Relaxed structures: Ca2MgSnN

In Ca2MgSnN, every Mg atom was replaced by Cu, Zn or Cd. Each began in the structure of Ca2MgSnN, and the atoms and the lattice relaxed within its symmetry.

Ca2MgSnN (P4/mmm), relaxed in PBEsol (our DFT code):
{"group": "P4/mmm", "cell": {"a": 4.998, "c": 4.13}, "sites": [["Ca", "2e", 0, 0.5, 0.5], ["Mg", "1a", 0, 0, 0], ["N", "1b", 0, 0, 0.5], ["Sn", "1c", 0.5, 0.5, 0]]}

Ca2MgSnN (P4/mmm), relaxed in r2SCAN+D3(BJ) (VASP):
{"group": "P4/mmm", "cell": {"a": 5.049, "c": 4.091}, "sites": [["Ca", "2e", 0, 0.5, 0.5], ["Mg", "1a", 0, 0, 0], ["N", "1b", 0, 0, 0.5], ["Sn", "1c", 0.5, 0.5, 0]]}

Ca2MgSnN (P4/mmm), relaxed in TM (VASP):
{"group": "P4/mmm", "cell": {"a": 5.034, "c": 4.115}, "sites": [["Ca", "2e", 0, 0.5, 0.5], ["Mg", "1a", 0, 0, 0], ["N", "1b", 0, 0, 0.5], ["Sn", "1c", 0.5, 0.5, 0]]}

Ca2CuSnN (P4/mmm), unstable to distortion according to a learned potential, relaxed in PBEsol (our DFT code):
{"group": "P4/mmm", "cell": {"a": 5.105, "c": 3.708}, "sites": [["Ca", "2e", 0, 0.5, 0.5], ["Cu", "1a", 0, 0, 0], ["N", "1b", 0, 0, 0.5], ["Sn", "1c", 0.5, 0.5, 0]]}

Ca2CuSnN (P4/mmm), unstable to distortion according to a learned potential, relaxed in r2SCAN+D3(BJ) (VASP):
{"group": "P4/mmm", "cell": {"a": 5.12, "c": 3.738}, "sites": [["Ca", "2e", 0, 0.5, 0.5], ["Cu", "1a", 0, 0, 0], ["N", "1b", 0, 0, 0.5], ["Sn", "1c", 0.5, 0.5, 0]]}

Ca2ZnSnN (P4/mmm), unstable to distortion according to a learned potential, relaxed in PBEsol (our DFT code):
{"group": "P4/mmm", "cell": {"a": 5.109, "c": 3.81}, "sites": [["Ca", "2e", 0, 0.5, 0.5], ["N", "1b", 0, 0, 0.5], ["Sn", "1c", 0.5, 0.5, 0], ["Zn", "1a", 0, 0, 0]]}

Ca2ZnSnN (P4/mmm), unstable to distortion according to a learned potential, relaxed in r2SCAN+D3(BJ) (VASP):
{"group": "P4/mmm", "cell": {"a": 5.139, "c": 3.826}, "sites": [["Ca", "2e", 0, 0.5, 0.5], ["N", "1b", 0, 0, 0.5], ["Sn", "1c", 0.5, 0.5, 0], ["Zn", "1a", 0, 0, 0]]}

Ca2ZnSnN (P4/mmm), unstable to distortion according to a learned potential, relaxed in TM (VASP):
{"group": "P4/mmm", "cell": {"a": 5.119, "c": 3.854}, "sites": [["Ca", "2e", 0, 0.5, 0.5], ["N", "1b", 0, 0, 0.5], ["Sn", "1c", 0.5, 0.5, 0], ["Zn", "1a", 0, 0, 0]]}

Ca2CdSnN (P4/mmm), relaxed in PBEsol (our DFT code):
{"group": "P4/mmm", "cell": {"a": 4.786, "c": 4.584}, "sites": [["Ca", "2e", 0, 0.5, 0.5], ["Cd", "1a", 0, 0, 0], ["N", "1b", 0, 0, 0.5], ["Sn", "1c", 0.5, 0.5, 0]]}

Ca2CdSnN (P4/mmm), relaxed in r2SCAN+D3(BJ) (VASP):
{"group": "P4/mmm", "cell": {"a": 4.818, "c": 4.604}, "sites": [["Ca", "2e", 0, 0.5, 0.5], ["Cd", "1a", 0, 0, 0], ["N", "1b", 0, 0, 0.5], ["Sn", "1c", 0.5, 0.5, 0]]}

Ca2CdSnN (P4/mmm), relaxed in TM (VASP):
{"group": "P4/mmm", "cell": {"a": 4.813, "c": 4.617}, "sites": [["Ca", "2e", 0, 0.5, 0.5], ["Cd", "1a", 0, 0, 0], ["N", "1b", 0, 0, 0.5], ["Sn", "1c", 0.5, 0.5, 0]]}

Ca2ZnSnN (P4/mmm), held on the lattice of Ca2MgSnN, relaxed in r2SCAN (our DFT code):
{"group": "P4/mmm", "cell": {"a": 5.059, "c": 4.128}, "sites": [["Ca", "2e", 0, 0.5, 0.5], ["N", "1b", 0, 0, 0.5], ["Sn", "1c", 0.5, 0.5, 0], ["Zn", "1a", 0, 0, 0]]}

Ca2ZnSnN (P4/mmm), held on the lattice of Ca2MgSnN, relaxed in PBEsol (our DFT code):
{"group": "P4/mmm", "cell": {"a": 4.998, "c": 4.13}, "sites": [["Ca", "2e", 0, 0.5, 0.5], ["N", "1b", 0, 0, 0.5], ["Sn", "1c", 0.5, 0.5, 0], ["Zn", "1a", 0, 0, 0]]}

Ca2ZnSnN (P4/mmm), held on the lattice of Ca2MgSnN, relaxed in r2SCAN+D3(BJ) (VASP):
{"group": "P4/mmm", "cell": {"a": 5.038, "c": 4.105}, "sites": [["Ca", "2e", 0, 0.5, 0.5], ["N", "1b", 0, 0, 0.5], ["Sn", "1c", 0.5, 0.5, 0], ["Zn", "1a", 0, 0, 0]]}

Ca2ZnSnN (P4/mmm), held on the lattice of Ca2MgSnN, relaxed in TM (VASP):
{"group": "P4/mmm", "cell": {"a": 5.039, "c": 4.116}, "sites": [["Ca", "2e", 0, 0.5, 0.5], ["N", "1b", 0, 0, 0.5], ["Sn", "1c", 0.5, 0.5, 0], ["Zn", "1a", 0, 0, 0]]}
